Relaxed structures: FeCoSi

One point defect at a time was put into FeCoSi: Fe vacancy; Fe-on-Co antisite. The perfect cell has 27 atoms. Its lattice was held, and the atoms relaxed.

FeCoSi (P-62m), spin-polarized, relaxed in r2SCAN:
{"group": "P-62m", "cell": {"a": 5.914, "c": 3.377}, "sites": [["Co", "3f", 0, 0.2541, 0], ["Fe", "3g", 0, 0.5859, 0.5], ["Si", "1b", 0, 0, 0.5], ["Si", "2c", "1/3", "2/3", 0]]}

A neutral Fe vacancy in FeCoSi (P-62m), 27-atom cell, spin-polarized, relaxed in r2SCAN:
26
Lattice="-5.9143 0 3.3773 2.9572 -5.122 3.3773 2.9572 5.122 3.3773" pbc="T T T"
Co -1.436 0 1.398
Co 0.726 -1.322 1.775
Co 0.726 1.322 1.775
Fe 1.811 -3.014 3.39
Fe -1.25 -2.122 3.363
Si -5.457 0 3.377
Si -0.086 0 3.367
Fe 2.446 0 3.409
Fe -1.25 2.122 3.363
Fe 1.811 3.014 3.39
Si -2.998 -1.614 4.969
Si -2.998 1.614 4.969
Si -0.029 -3.455 5.104
Si 2.959 -1.689 5.108
Co 0.736 -1.31 5.065
Co -1.5 0 5.084
Co 0.736 1.31 5.065
Si 2.959 1.689 5.108
Si -0.029 3.455 5.104
Co 4.467 0 5.326
Fe -1.284 -2.136 6.741
Fe -1.284 2.136 6.741
Si -0.088 0 6.771
Fe 2.38 0 6.774
Co 0.706 -1.342 8.369
Co 0.706 1.342 8.369

A neutral Fe vacancy in FeCoSi (P-62m), 27-atom cell, spin-polarized, relaxed in PBEsol:
26
Lattice="-5.8562 0 3.3688 2.9281 -5.0716 3.3688 2.9281 5.0716 3.3688" pbc="T T T"
Co -1.41 0 1.372
Co 0.708 -1.324 1.781
Co 0.708 1.324 1.781
Si -0.127 0 3.349
Fe 1.83 -2.974 3.378
Fe -1.232 -2.11 3.378
Si -5.372 0 3.385
Fe 2.407 0 3.389
Fe -1.232 2.11 3.378
Fe 1.83 2.974 3.378
Si -2.982 -1.613 4.936
Si -2.982 1.613 4.936
Co 0.717 -1.292 5.033
Co 0.717 1.292 5.033
Si -0.006 -3.43 5.097
Si 2.931 -1.65 5.104
Co -1.501 0 5.078
Si 2.931 1.65 5.104
Si -0.006 3.43 5.097
Co 4.439 0 5.331
Fe -1.28 -2.087 6.7
Fe -1.28 2.087 6.7
Si -0.098 0 6.755
Fe 2.322 0 6.763
Co 0.707 -1.321 8.362
Co 0.707 1.321 8.362

A neutral Fe-on-Co antisite in FeCoSi (P-62m), 27-atom cell, spin-polarized, relaxed in r2SCAN:
27
Lattice="-5.9143 0 3.3773 2.9572 -5.122 3.3773 2.9572 5.122 3.3773" pbc="T T T"
Co 0.72 -1.332 1.65
Co 0.72 1.332 1.65
Co -1.505 0 1.833
Fe 2.517 0 3.291
Fe 1.688 -3.01 3.404
Fe -1.191 -2.118 3.42
Fe -3.523 0 3.428
Si 0.184 0 3.352
Fe -1.191 2.118 3.42
Fe 1.688 3.01 3.404
Fe -1.487 0 4.908
Si -3.022 -1.765 5.041
Si 2.965 -1.681 5.042
Si 2.965 1.681 5.042
Si -3.022 1.765 5.041
Co -2.201 -3.829 5.079
Si 0.007 -3.415 5.124
Co 0.777 -1.292 5.089
Co 4.418 0 5.053
Co 0.777 1.292 5.089
Si 0.007 3.415 5.124
Co -2.201 3.829 5.079
Fe -1.251 -2.071 6.695
Fe -1.251 2.071 6.695
Si 0.006 0 6.755
Fe 2.479 0 6.787
Si 5.844 0 6.775

A neutral Fe-on-Co antisite in FeCoSi (P-62m), 27-atom cell, spin-polarized, relaxed in PBEsol:
27
Lattice="-5.8562 0 3.3688 2.9281 -5.0716 3.3688 2.9281 5.0716 3.3688" pbc="T T T"
Co 0.718 -1.317 1.639
Co 0.718 1.317 1.639
Co -1.491 0 1.86
Si 0.2 0 3.346
Fe 2.505 0 3.263
Fe 1.677 -2.989 3.4
Fe -1.146 -2.103 3.418
Fe -3.524 0 3.425
Fe -1.146 2.103 3.418
Fe 1.677 2.989 3.4
Fe -1.47 0 4.871
Si -2.981 -1.749 5.014
Si 2.937 -1.666 5.03
Co 4.363 0 5.044
Si -2.981 1.749 5.014
Si 2.937 1.666 5.03
Co -2.188 -3.8 5.067
Si 0.008 -3.383 5.121
Co 0.77 -1.277 5.083
Co 0.77 1.277 5.083
Si 0.008 3.383 5.121
Co -2.188 3.8 5.067
Fe -1.24 -2.03 6.664
Si -0.02 0 6.732
Fe -1.24 2.03 6.664
Fe 2.431 0 6.781
Si 5.754 0 6.764
